Relaxed structures: Ca2TiPtO6

In Ca2TiPtO6, every Ti atom was replaced by V, Zr or Hf. Each began in the structure of Ca2TiPtO6, and the atoms and the lattice relaxed within its symmetry.

Ca2ZrPtO6 (C2/m), held on the lattice of Ca2TiPtO6, relaxed in PBEsol (VASP):
{"group": "C2/m", "cell": {"a": 9.886, "b": 3.055, "c": 7.348, "beta": 90.93}, "sites": [["Ca", "4i", 0.2476, 0.5, 0.2566], ["O", "4i", 0.0806, 0, 0.2561], ["O", "4i", 0.1296, 0.5, 0.549], ["O", "4i", 0.1344, 0.5, 0.9378], ["Pt", "2c", 0, 0, 0.5], ["Zr", "2a", 0, 0, 0]]}
